Relaxed structures: NbP

In strained NbP, one P atom in 18 was replaced by As or Se. All runs used one cell of 36 atoms, in which the atoms and the lattice normal to the strained plane relaxed.

NbP (I41md), under -2% of biaxial strain in the (001) plane, relaxed in PBE (Quantum ESPRESSO):
{"group": "I4_1md", "cell": {"a": 3.276, "c": 11.69}, "sites": [["Nb", "4a", 0, 0, 0.251], ["P", "4a", 0, 0, 0.6664]]}

As substituting for P in NbP (I41md), under -2% of biaxial strain in the (001) plane, 1 in 18, relaxed in PBE (Quantum ESPRESSO):
{"group": "Imm2", "cell": {"a": 9.828, "b": 9.828, "c": 11.734}, "sites": [["As", "2b", 0, 0.5, 0.5831], ["Nb", "2a", 0, 0, 0.9179], ["Nb", "2b", 0, 0.5, 0.1675], ["Nb", "4c", 0.1667, 0, 0.6678], ["Nb", "4c", 0.1692, 0.5, 0.4152], ["Nb", "4d", 0, 0.1667, 0.1676], ["Nb", "4d", 0, 0.334, 0.9174], ["Nb", "8e", 0.1663, 0.1669, 0.418], ["Nb", "8e", 0.17, 0.3307, 0.6691], ["P", "2a", 0, 0, 0.333], ["P", "4c", 0.1667, 0, 0.0828], ["P", "4c", 0.1676, 0.5, 0.8327], ["P", "4d", 0, 0.1672, 0.5838], ["P", "4d", 0, 0.3336, 0.3326], ["P", "8e", 0.166, 0.1668, 0.8333], ["P", "8e", 0.1661, 0.3343, 0.0825]]}

Se substituting for P in NbP (I41md), under -2% of biaxial strain in the (001) plane, 1 in 18, relaxed in PBE (Quantum ESPRESSO):
{"group": "Imm2", "cell": {"a": 9.828, "b": 9.828, "c": 11.715}, "sites": [["Nb", "2a", 0, 0, 0.9178], ["Nb", "2b", 0, 0.5, 0.1671], ["Nb", "4c", 0.1669, 0, 0.668], ["Nb", "4c", 0.1692, 0.5, 0.4149], ["Nb", "4d", 0, 0.1667, 0.1675], ["Nb", "4d", 0, 0.3338, 0.9172], ["Nb", "8e", 0.1661, 0.1671, 0.418], ["Nb", "8e", 0.1701, 0.3306, 0.6694], ["P", "2a", 0, 0, 0.333], ["P", "4c", 0.1665, 0, 0.0827], ["P", "4c", 0.1682, 0.5, 0.8334], ["P", "4d", 0, 0.1664, 0.584], ["P", "4d", 0, 0.3338, 0.3318], ["P", "8e", 0.1662, 0.3341, 0.0823], ["P", "8e", 0.1663, 0.1667, 0.8333], ["Se", "2b", 0, 0.5, 0.5835]]}
